Relaxed structures: AgAl4

In AgAl4, one Al atom in 32 (site 1 of 2) was replaced by Ni, Sn or Pb. All runs used one cell of 40 atoms, in which the atoms and the lattice relaxed.

AgAl4 (I4/m), relaxed in SOGGA11 (VASP):
{"group": "I4/m", "cell": {"a": 6.51, "c": 4.106}, "sites": [["Ag", "2a", 0, 0, 0], ["Al", "8h", 0.1041, 0.6969, 0.5]]}

AgAl4 (I4/m), relaxed in HSE06 (our DFT code):
{"group": "I4/m", "cell": {"a": 6.434, "c": 4.038}, "sites": [["Ag", "2a", 0, 0, 0], ["Al", "8h", 0.1037, 0.6968, 0.5]]}

Ni substituting for Al (site 1 of 2) in AgAl4 (I4/m), 1 in 32, relaxed in PBEsol (our DFT code):
40
Lattice="-6.3336 6.3227 0 -6.3774 -6.3665 0 -0.0219 -6.3446 8.0001" pbc="T T T"
Ag -6.372 -6.36 0
Al -7.625 -3.836 0
Al -4.973 -2.618 0
Al -8.884 -1.239 0
Al -2.501 -1.224 0
Ag -6.301 -0.088 0
Ni -10.088 1.038 0
Al -3.836 1.243 0
Al -7.757 2.442 0
Al -5.147 3.755 0
Al -5.61 -4.471 1.89
Al -10.796 -0.648 1.904
Al -8.287 -5.686 1.987
Ag -9.567 -3.16 1.968
Ag -3.179 -3.182 2.013
Al -6.99 -1.934 1.972
Al -0.68 -1.928 1.99
Al -4.418 -0.682 2.007
Al -8.353 0.658 1.962
Al -5.753 1.858 1.974
Ag -6.369 -6.353 3.942
Al -10.232 -5.106 3.963
Al -3.877 -5.084 4.038
Al -7.628 -3.847 3.966
Al -1.272 -3.825 4.034
Al -11.477 -2.56 3.988
Al -5.121 -2.538 4.013
Al -8.882 -1.239 3.962
Al -2.527 -1.217 4.038
Ag -6.347 -0.008 4.058
Al -7.012 -8.279 6.028
Al -4.44 -7.026 5.993
Al -8.375 -5.686 6.038
Al -1.931 -5.664 6.013
Al -5.775 -4.487 6.026
Ag -9.534 -3.204 5.987
Ag -3.212 -3.138 6.032
Al -7.036 -1.95 6.01
Al -11.966 -4.492 6.11
Al -4.44 -0.626 6.096

Ni substituting for Al (site 1 of 2) in AgAl4 (I4/m), 1 in 32, relaxed in SOGGA11 (VASP):
40
Lattice="-6.4719 6.4483 0 -6.5258 -6.5022 0 -0.027 -6.4752 8.166" pbc="T T T"
Al -7.774 -3.937 0
Al -5.064 -2.667 0
Al -9.05 -1.31 0
Al -2.557 -1.262 0
Ag -6.391 -0.161 0
Ni -10.258 0.978 0
Al -3.927 1.247 0
Al -7.908 2.449 0
Al -5.279 3.789 0
Ag -6.464 6.42 0
Al -5.71 -4.567 1.888
Al -11.024 -0.686 1.929
Al -8.512 -5.794 2.013
Ag -9.79 -3.229 1.997
Ag -3.242 -3.248 2.042
Al -7.141 -1.988 2.031
Al -0.704 -1.973 2.027
Al -8.53 0.655 2.014
Al -5.896 1.88 2.028
Al -4.522 -0.693 2.077
Ag -6.541 -6.423 3.909
Al -9.096 -1.231 4.039
Al -10.492 -5.188 4.052
Al -3.993 -5.161 4.114
Al -7.828 -3.901 4.051
Al -1.329 -3.874 4.115
Al -11.759 -2.595 4.077
Al -5.261 -2.568 4.089
Al -2.597 -1.204 4.127
Ag -6.514 0.052 4.257
Al -7.168 -8.463 6.135
Al -4.549 -7.168 6.089
Al -5.923 -4.595 6.138
Ag -9.74 -3.275 6.124
Al -7.202 -2 6.139
Al -8.557 -5.82 6.152
Al -2.013 -5.767 6.153
Ag -3.291 -3.202 6.169
Al -4.525 -0.659 6.237
Al -12.209 -4.594 6.278

Ni substituting for Al (site 1 of 2) in AgAl4 (I4/m), 1 in 32, relaxed in r2SCAN (our DFT code):
40
Lattice="-6.3365 6.3274 0 -6.3751 -6.3661 0 -0.0193 -6.3468 8.0036" pbc="T T T"
Ag -6.369 -6.355 0
Al -7.624 -3.837 0
Al -4.995 -2.613 0
Al -8.891 -1.234 0
Al -2.503 -1.226 0
Ag -6.306 -0.08 0
Ni -10.079 1.044 0
Al -3.833 1.238 0
Al -7.732 2.45 0
Al -5.15 3.763 0
Al -5.623 -4.464 1.906
Al -10.794 -0.637 1.91
Al -8.288 -5.69 1.99
Ag -9.569 -3.158 1.969
Ag -3.179 -3.185 2.001
Al -6.991 -1.94 1.972
Al -0.676 -1.928 1.993
Al -4.412 -0.678 2.004
Al -8.35 0.659 1.962
Al -5.748 1.871 1.979
Ag -6.367 -6.357 3.961
Al -10.223 -5.108 3.968
Al -3.867 -5.089 4.035
Al -7.626 -3.842 3.972
Al -1.27 -3.823 4.032
Al -11.479 -2.56 3.993
Al -5.123 -2.541 4.011
Al -8.887 -1.235 3.966
Al -2.531 -1.216 4.037
Ag -6.348 -0.01 4.042
Al -7.01 -8.287 6.031
Al -4.431 -7.025 6
Al -8.369 -5.688 6.041
Al -1.932 -5.671 6.013
Al -5.768 -4.476 6.025
Ag -9.535 -3.204 6.002
Ag -3.213 -3.139 6.034
Al -7.032 -1.947 6.011
Al -11.979 -4.483 6.098
Al -4.438 -0.617 6.094

Ni substituting for Al (site 1 of 2) in AgAl4 (I4/m), 1 in 32, relaxed in HSE06 (our DFT code):
40
Lattice="-6.3808 6.3684 0 -6.4217 -6.4093 0 -0.0204 -6.3889 8.0458" pbc="T T T"
Al -7.672 -3.866 0
Al -5.025 -2.618 0
Al -8.94 -1.256 0
Al -2.519 -1.234 0
Ag -6.336 -0.096 0
Ag -12.789 -0.033 0
Ni -10.108 0.989 0
Al -3.859 1.238 0
Al -7.78 2.45 0
Al -5.193 3.773 0
Al -5.651 -4.495 1.897
Al -10.867 -0.645 1.907
Al -8.355 -5.72 1.995
Ag -9.645 -3.178 1.974
Ag -3.2 -3.215 1.998
Al -7.036 -1.951 1.99
Al -0.685 -1.939 2
Al -4.443 -0.685 2.027
Al -8.411 0.659 1.975
Al -5.797 1.875 1.994
Ag -6.421 -6.38 3.952
Al -10.309 -5.132 3.991
Al -7.693 -3.858 3.99
Al -11.569 -2.571 4.015
Al -5.168 -2.55 4.031
Al -8.957 -1.231 3.987
Al -3.908 -5.112 4.055
Al -1.292 -3.838 4.056
Al -2.556 -1.21 4.059
Ag -6.4 0.009 4.094
Al -4.463 -7.074 6.019
Ag -9.601 -3.235 6.047
Al -7.087 -1.96 6.045
Al -7.057 -8.34 6.056
Al -8.432 -5.73 6.071
Al -1.954 -5.699 6.05
Al -12.052 -4.515 6.149
Al -5.817 -4.513 6.052
Ag -3.244 -3.158 6.072
Al -4.465 -0.625 6.139

Sn substituting for Al (site 1 of 2) in AgAl4 (I4/m), 1 in 32, relaxed in PBEsol (our DFT code):
40
Lattice="-6.4165 6.4191 0 -6.3941 -6.3966 0 0.0112 -6.4079 8.1041" pbc="T T T"
Al -7.657 -3.88 0
Al -5.213 -2.456 0
Al -8.905 -1.317 0
Al -2.593 -1.306 0
Ag -0.141 -0.06 0
Ag -6.448 0.057 0
Sn -10.313 1.32 0
Al -3.883 1.269 0
Al -7.616 2.585 0
Al -5.13 3.909 0
Al -8.35 -5.731 2.03
Ag -9.59 -3.211 2.029
Al -7.074 -1.93 2.042
Al -0.653 -1.934 2.022
Al -4.479 -0.649 2.025
Al -5.724 1.964 2.031
Al -5.781 -4.447 2.086
Ag -3.167 -3.138 2.139
Al -10.857 -0.696 2.075
Al -8.284 0.668 2.069
Ag -6.366 -6.411 4.047
Al -3.849 -5.145 4.044
Al -1.254 -3.868 4.046
Al -2.514 -1.247 4.05
Al -10.254 -5.134 4.06
Al -7.659 -3.857 4.058
Al -11.538 -2.526 4.054
Al -5.133 -2.538 4.05
Al -8.919 -1.236 4.055
Ag -6.378 -0.003 4.057
Al -8.273 -5.739 6.035
Al -12.186 -4.435 6.018
Ag -9.572 -3.126 5.966
Al -4.452 -0.708 6.029
Al -7.063 -8.337 6.063
Al -4.467 -7.057 6.079
Al -1.945 -5.742 6.075
Al -5.713 -4.444 6.073
Ag -3.185 -3.222 6.075
Al -7.058 -1.923 6.082

Sn substituting for Al (site 1 of 2) in AgAl4 (I4/m), 1 in 32, relaxed in SOGGA11 (VASP):
40
Lattice="-6.5741 6.5896 0 -6.5271 -6.5426 0 0.0235 -6.5661 8.2519" pbc="T T T"
Al -7.839 -3.953 0
Al -5.366 -2.483 0
Al -9.114 -1.329 0
Al -2.685 -1.338 0
Ag -0.229 -0.072 0
Ag -6.64 0.099 0
Al -3.992 1.304 0
Sn -10.595 1.382 0
Al -7.825 2.67 0
Al -5.283 4.021 0
Ag -9.802 -3.284 2.049
Al -8.528 -5.849 2.071
Al -5.91 -4.532 2.135
Al -7.229 -1.962 2.083
Al -0.655 -1.983 2.056
Al -11.078 -0.71 2.119
Al -4.569 -0.663 2.056
Al -8.473 0.699 2.12
Al -5.864 2.022 2.062
Ag -3.201 -3.201 2.217
Ag -6.457 -6.57 4.112
Al -3.915 -5.271 4.128
Al -10.466 -5.247 4.124
Al -1.257 -3.966 4.121
Al -7.807 -3.943 4.131
Al -11.779 -2.576 4.124
Al -5.228 -2.599 4.128
Al -2.545 -1.266 4.123
Al -9.095 -1.243 4.129
Ag -6.48 -0.004 4.14
Ag -9.752 -3.178 6.035
Al -8.449 -5.867 6.132
Al -12.461 -4.508 6.117
Al -4.528 -0.734 6.133
Al -7.205 -8.528 6.169
Al -4.546 -7.229 6.196
Al -1.977 -5.872 6.181
Al -5.84 -4.545 6.19
Ag -3.252 -3.307 6.203
Al -7.206 -1.959 6.196

Sn substituting for Al (site 1 of 2) in AgAl4 (I4/m), 1 in 32, relaxed in r2SCAN (our DFT code):
40
Lattice="-6.4238 6.4362 0 -6.4003 -6.4127 0 0.0117 -6.4244 8.0845" pbc="T T T"
Al -7.662 -3.884 0
Al -5.218 -2.463 0
Al -8.915 -1.322 0
Al -2.596 -1.297 0
Ag -0.138 -0.065 0
Ag -6.454 0.055 0
Sn -10.318 1.318 0
Al -3.883 1.268 0
Al -7.62 2.596 0
Al -5.138 3.909 0
Al -8.361 -5.748 2.025
Ag -9.6 -3.22 2.028
Al -7.078 -1.935 2.037
Al -0.649 -1.945 2.017
Al -4.479 -0.644 2.022
Al -5.736 1.97 2.026
Al -5.792 -4.447 2.079
Ag -3.171 -3.141 2.131
Al -10.865 -0.698 2.07
Al -8.297 0.664 2.068
Ag -6.374 -6.425 4.032
Al -3.85 -5.162 4.032
Al -1.252 -3.873 4.034
Al -11.556 -2.536 4.043
Al -5.144 -2.547 4.042
Al -8.933 -1.236 4.045
Al -2.521 -1.247 4.04
Al -10.262 -5.15 4.052
Al -7.664 -3.861 4.05
Ag -6.386 0 4.053
Al -7.066 -8.359 6.047
Al -8.285 -5.761 6.017
Al -12.204 -4.435 6.005
Ag -9.583 -3.129 5.953
Al -4.453 -0.71 6.015
Al -4.467 -7.069 6.062
Al -1.949 -5.76 6.059
Al -5.724 -4.454 6.058
Ag -3.188 -3.232 6.057
Al -7.061 -1.934 6.067

Sn substituting for Al (site 1 of 2) in AgAl4 (I4/m), 1 in 32, relaxed in HSE06 (our DFT code):
40
Lattice="-6.4837 6.4817 0 -6.4646 -6.4626 0 0.0096 -6.4722 8.1045" pbc="T T T"
Al -7.736 -3.913 0
Al -5.268 -2.479 0
Al -9.001 -1.328 0
Al -2.622 -1.305 0
Ag -0.139 -0.055 0
Ag -6.518 0.056 0
Sn -10.424 1.325 0
Al -3.926 1.279 0
Al -7.695 2.611 0
Al -5.191 3.943 0
Al -8.448 -5.789 2.03
Ag -9.695 -3.247 2.031
Al -7.148 -1.951 2.042
Al -0.66 -1.963 2.02
Al -4.521 -0.653 2.028
Al -5.789 1.983 2.033
Al -5.85 -4.478 2.083
Ag -3.205 -3.171 2.136
Al -10.968 -0.713 2.074
Al -8.378 0.667 2.073
Ag -6.431 -6.478 4.033
Al -3.89 -5.206 4.039
Al -1.265 -3.907 4.044
Al -2.539 -1.258 4.048
Al -10.364 -5.196 4.065
Al -7.739 -3.898 4.06
Al -11.668 -2.559 4.053
Al -5.194 -2.569 4.051
Al -9.013 -1.249 4.057
Ag -6.44 -0.006 4.071
Al -8.368 -5.805 6.031
Al -12.324 -4.469 6.021
Ag -9.679 -3.161 5.968
Al -4.494 -0.723 6.031
Al -7.138 -8.423 6.062
Al -4.512 -7.125 6.076
Al -1.974 -5.799 6.074
Al -5.78 -4.489 6.072
Ag -3.221 -3.257 6.073
Al -7.134 -1.953 6.085

Pb substituting for Al (site 1 of 2) in AgAl4 (I4/m), 1 in 32, relaxed in PBEsol (our DFT code):
40
Lattice="-6.4184 6.4238 0 -6.3911 -6.3964 0 0.0137 -6.4101 8.1639" pbc="T T T"
Al -7.648 -3.895 0
Al -5.248 -2.417 0
Al -8.884 -1.342 0
Al -2.613 -1.332 0
Ag -0.183 -0.079 0
Ag -6.455 0.078 0
Pb -10.313 1.346 0
Al -3.881 1.269 0
Al -7.568 2.607 0
Al -5.116 3.931 0
Al -8.353 -5.731 2.044
Ag -9.591 -3.212 2.044
Al -0.649 -1.93 2.038
Al -4.478 -0.647 2.037
Al -5.716 1.972 2.047
Al -5.802 -4.449 2.134
Al -7.078 -1.932 2.062
Al -10.856 -0.707 2.116
Al -8.261 0.669 2.103
Ag -3.158 -3.119 2.196
Ag -6.359 -6.419 4.09
Al -10.25 -5.134 4.09
Al -3.845 -5.148 4.074
Al -7.662 -3.855 4.088
Al -1.257 -3.869 4.076
Al -11.539 -2.528 4.085
Al -5.134 -2.542 4.079
Al -8.915 -1.227 4.084
Al -2.51 -1.24 4.08
Ag -6.373 -0.009 4.074
Al -12.207 -4.436 6.03
Ag -9.563 -3.106 5.968
Al -4.451 -0.721 6.047
Al -7.064 -8.342 6.102
Al -4.464 -7.057 6.127
Al -8.247 -5.741 6.061
Al -1.948 -5.744 6.12
Al -5.702 -4.438 6.117
Ag -3.186 -3.225 6.12
Al -7.054 -1.917 6.125

Pb substituting for Al (site 1 of 2) in AgAl4 (I4/m), 1 in 32, relaxed in SOGGA11 (VASP):
40
Lattice="-6.6023 6.6042 0 -6.5416 -6.5435 0 0.0304 -6.5739 8.2787" pbc="T T T"
Al -7.868 -3.949 0
Al -5.433 -2.43 0
Al -2.724 -1.361 0
Al -9.132 -1.319 0
Ag -0.303 -0.051 0
Ag -6.688 0.154 0
Al -4.017 1.307 0
Pb -10.645 1.438 0
Al -7.813 2.72 0
Al -5.304 4.089 0
Ag -9.841 -3.287 2.03
Al -8.562 -5.847 2.086
Al -7.256 -1.969 2.093
Al -0.645 -1.969 2.063
Al -4.581 -0.667 2.058
Al -8.485 0.703 2.14
Al -5.878 2.037 2.069
Al -5.951 -4.549 2.173
Al -11.103 -0.712 2.154
Ag -3.18 -3.195 2.271
Al -10.487 -5.254 4.136
Al -3.915 -5.285 4.143
Al -1.253 -3.98 4.135
Al -7.825 -3.95 4.143
Al -11.802 -2.589 4.136
Al -5.23 -2.619 4.143
Al -2.537 -1.27 4.138
Al -9.109 -1.239 4.14
Ag -6.479 -0.028 4.117
Ag -6.449 -6.602 4.162
Ag -9.751 -3.165 6.007
Al -8.454 -5.871 6.138
Al -12.523 -4.518 6.105
Al -4.531 -0.743 6.124
Al -7.225 -8.543 6.186
Al -4.55 -7.241 6.22
Al -1.99 -5.877 6.193
Al -5.848 -4.537 6.21
Ag -3.269 -3.317 6.249
Al -7.217 -1.938 6.216

Pb substituting for Al (site 1 of 2) in AgAl4 (I4/m), 1 in 32, relaxed in r2SCAN (our DFT code):
40
Lattice="-6.4439 6.4519 0 -6.4167 -6.4246 0 0.0136 -6.4383 8.1067" pbc="T T T"
Al -7.678 -3.902 0
Al -5.264 -2.43 0
Al -8.921 -1.349 0
Al -2.62 -1.318 0
Ag -0.181 -0.079 0
Ag -6.475 0.071 0
Pb -10.35 1.34 0
Al -3.893 1.269 0
Al -7.594 2.62 0
Al -5.143 3.938 0
Al -8.391 -5.757 2.034
Ag -9.631 -3.23 2.03
Al -7.101 -1.94 2.047
Al -0.646 -1.945 2.025
Al -4.49 -0.642 2.028
Al -5.744 1.98 2.036
Al -5.838 -4.456 2.114
Al -10.896 -0.719 2.1
Al -8.293 0.661 2.092
Ag -3.171 -3.122 2.171
Al -3.857 -5.173 4.035
Al -1.264 -3.88 4.043
Al -5.16 -2.559 4.049
Ag -6.383 -6.446 4.051
Al -10.287 -5.159 4.072
Al -7.694 -3.866 4.063
Al -11.59 -2.546 4.057
Al -8.955 -1.229 4.054
Al -2.525 -1.243 4.053
Ag -6.397 -0.007 4.056
Ag -9.601 -3.108 5.935
Al -8.279 -5.778 6.014
Al -12.268 -4.442 5.993
Al -4.466 -0.733 6.007
Al -7.088 -8.378 6.059
Al -4.477 -7.08 6.078
Al -1.961 -5.771 6.073
Al -5.73 -4.458 6.07
Ag -3.2 -3.244 6.077
Al -7.076 -1.931 6.081

Pb substituting for Al (site 1 of 2) in AgAl4 (I4/m), 1 in 32, relaxed in HSE06 (our DFT code):
40
Lattice="-6.4944 6.502 0 -6.4705 -6.4781 0 0.0119 -6.49 8.1288" pbc="T T T"
Al -7.736 -3.935 0
Al -5.307 -2.443 0
Al -8.993 -1.357 0
Al -2.642 -1.326 0
Ag -0.177 -0.073 0
Ag -6.535 0.082 0
Pb -10.439 1.347 0
Al -3.927 1.279 0
Al -7.663 2.645 0
Al -5.186 3.974 0
Al -8.46 -5.803 2.039
Ag -9.71 -3.26 2.033
Al -0.655 -1.962 2.029
Al -4.527 -0.65 2.033
Al -5.789 1.994 2.041
Al -5.885 -4.488 2.119
Al -7.161 -1.954 2.055
Al -10.981 -0.732 2.105
Al -8.363 0.664 2.101
Ag -3.199 -3.156 2.171
Al -3.891 -5.221 4.046
Ag -6.43 -6.504 4.054
Al -10.374 -5.209 4.083
Al -7.758 -3.905 4.076
Al -1.276 -3.917 4.053
Al -11.683 -2.571 4.067
Al -5.201 -2.583 4.062
Al -2.541 -1.256 4.059
Al -9.023 -1.244 4.07
Ag -6.442 -0.014 4.075
Al -8.351 -5.826 6.028
Al -12.367 -4.476 6.009
Ag -9.682 -3.144 5.958
Al -4.499 -0.744 6.024
Al -7.149 -8.444 6.074
Al -4.515 -7.14 6.096
Al -1.978 -5.815 6.09
Al -5.777 -4.496 6.088
Ag -3.227 -3.271 6.096
Al -7.137 -1.95 6.1
